Ba4Zn2As2BiSb (Pm)

Ba4Zn2As2BiSb was modelled from Ba2ZnAsSb (P21/m) by replacing 50% of the Sb by Bi in an ordered pattern.

Method
VASP relaxed the cell in HSE06, with PBE PAW potentials (Zn, As, Sb_GW, Ba_sv_GW, Bi_d), a 520 eV cutoff, Gaussian smearing of 0.02 eV, 25% exact exchange screened at 0.2 1/Å, and energies, forces and stresses corrected to twice the k-points along each axis by r2SCAN's change. A copy was also relaxed with r2SCAN (VASP) and the machine-learned potential SevenNet-0.

Computing times, on virtual CPUs of a shared AMD EPYC server
Method | k-points | One run
HSE06 (VASP) | 2×4×2 | not given
r2SCAN (VASP) | 3×5×3 | not given
GLLB-SC (GPAW) | 3×5×3 | 4.7 min on 2 CPUs
r2SCANh (VASP) | 2×3×2 | not given
SevenNet-0 | n/a | under 1 s on 1 CPU
One run is the wall time to compute the 10-atom cell from scratch, at fixed geometry with those k-points, plus any analysis of its bands, orbitals and charges, which differs between methods. Semilocal runs correct the energies, forces and stresses of HSE06 (VASP) for a coarse k-mesh, and a single run's time leaves them out.

Spin-orbit coupling is left out of the properties listed below, though the crystal holds Bi and Sb. The HSE06 k-mesh is coarse, which can put its gap about 0.05 eV off.

Structure
The crystal is monoclinic (Pm). Its primitive cell in extended XYZ format, in Å:
10
Lattice="7.9701 0 0.0122 0 4.6694 0 -2.9124 0 9.6554" pbc="T T T"
Zn 1.938 3.502 7.128
Zn 3.082 1.167 2.534
As 4.164 3.502 7.976
As 0.866 1.167 1.683
Bi 4.542 3.502 2.943
Sb 0.558 1.167 6.74
Ba 0.424 3.502 3.855
Ba 4.674 1.167 5.838
Ba -0.98 3.502 9.319
Ba 6.02 1.167 0.322

Stability
At 0 K, SevenNet-0 finds no imaginary vibration in a supercell of 40 atoms.

Properties
Method | Band gap (eV) | Formation energy (eV/atom) | Volume per atom (Å³) | Bulk modulus (GPa)
HSE06 | 0.88 | −1.023 | 35.95 | n/a
r2SCAN | 0.57 | −1.064 | 35.82 | n/a
SevenNet-0 | n/a | −0.909 | 36.97 | 27

In HSE06 the gap is direct; the valence edge is mainly As p and Bi p. PBEsol in the program VASP disagrees on the band gap, giving 0.17 eV. N12 typically makes a semiconductor's gap 0.9 eV too narrow. N12 in the program VASP disagrees on the band gap, giving 0.29 eV.